Relaxed structures: In2Ga5P3Sb4

In In2Ga5P3Sb4, every Sb atom was replaced by As or Bi. Each began in the structure of In2Ga5P3Sb4, and the atoms and the lattice relaxed within its symmetry.

In2Ga5P3As4 (R3m), relaxed in r2SCAN:
{"group": "R3m", "cell": {"a": 4.033, "c": 69.289}, "sites": [["As", "3a", 0, 0, 0.1805], ["As", "3a", 0, 0, 0.4667], ["As", "3a", 0, 0, 0.6079], ["As", "3a", 0, 0, 0.8942], ["Ga", "3a", 0, 0, 0.145], ["Ga", "3a", 0, 0, 0.2863], ["Ga", "3a", 0, 0, 0.5725], ["Ga", "3a", 0, 0, 0.8588], ["Ga", "3a", 0, 0, 0.9975], ["In", "3a", 0, 0, 0.4286], ["In", "3a", 0, 0, 0.7117], ["P", "3a", 0, 0, 0.0315], ["P", "3a", 0, 0, 0.3204], ["P", "3a", 0, 0, 0.7484]]}

In2Ga5P3As4 (R3m), relaxed in PBEsol:
{"group": "R3m", "cell": {"a": 4.024, "c": 69.089}, "sites": [["As", "3a", 0, 0, 0.1058], ["As", "3a", 0, 0, 0.392], ["As", "3a", 0, 0, 0.5335], ["As", "3a", 0, 0, 0.8196], ["Ga", "3a", 0, 0, 0.0024], ["Ga", "3a", 0, 0, 0.1413], ["Ga", "3a", 0, 0, 0.4274], ["Ga", "3a", 0, 0, 0.7136], ["Ga", "3a", 0, 0, 0.8551], ["In", "3a", 0, 0, 0.2883], ["In", "3a", 0, 0, 0.5715], ["P", "3a", 0, 0, 0.2517], ["P", "3a", 0, 0, 0.6795], ["P", "3a", 0, 0, 0.9684]]}

In2Ga5P3Bi4 (R3m), relaxed in PBEsol:
{"group": "R3m", "cell": {"a": 4.286, "c": 73.976}, "sites": [["Bi", "3a", 0, 0, 0.1781], ["Bi", "3a", 0, 0, 0.4608], ["Bi", "3a", 0, 0, 0.6128], ["Bi", "3a", 0, 0, 0.8954], ["Ga", "3a", 0, 0, 0.0004], ["Ga", "3a", 0, 0, 0.1412], ["Ga", "3a", 0, 0, 0.2936], ["Ga", "3a", 0, 0, 0.5762], ["Ga", "3a", 0, 0, 0.8586], ["In", "3a", 0, 0, 0.4214], ["In", "3a", 0, 0, 0.7096], ["P", "3a", 0, 0, 0.0325], ["P", "3a", 0, 0, 0.3253], ["P", "3a", 0, 0, 0.7442]]}

In2Ga5P3Bi4 (R3m), held on the lattice of In2Ga5P3Sb4, relaxed in r2SCAN:
{"group": "R3m", "cell": {"a": 4.227, "c": 72.389}, "sites": [["Bi", "3a", 0, 0, 0.1783], ["Bi", "3a", 0, 0, 0.4611], ["Bi", "3a", 0, 0, 0.6126], ["Bi", "3a", 0, 0, 0.8955], ["Ga", "3a", 0, 0, 0.0002], ["Ga", "3a", 0, 0, 0.1414], ["Ga", "3a", 0, 0, 0.2931], ["Ga", "3a", 0, 0, 0.5759], ["Ga", "3a", 0, 0, 0.8586], ["In", "3a", 0, 0, 0.4217], ["In", "3a", 0, 0, 0.7096], ["P", "3a", 0, 0, 0.0325], ["P", "3a", 0, 0, 0.3252], ["P", "3a", 0, 0, 0.7445]]}

In2Ga5P3Bi4 (R3m), held on the lattice of In2Ga5P3Sb4, relaxed in PBEsol:
{"group": "R3m", "cell": {"a": 4.21, "c": 72.11}, "sites": [["Bi", "3a", 0, 0, 0.1781], ["Bi", "3a", 0, 0, 0.4607], ["Bi", "3a", 0, 0, 0.6128], ["Bi", "3a", 0, 0, 0.8955], ["Ga", "3a", 0, 0, 0.0002], ["Ga", "3a", 0, 0, 0.1412], ["Ga", "3a", 0, 0, 0.2936], ["Ga", "3a", 0, 0, 0.5762], ["Ga", "3a", 0, 0, 0.8586], ["In", "3a", 0, 0, 0.4213], ["In", "3a", 0, 0, 0.7094], ["P", "3a", 0, 0, 0.0325], ["P", "3a", 0, 0, 0.3256], ["P", "3a", 0, 0, 0.7444]]}
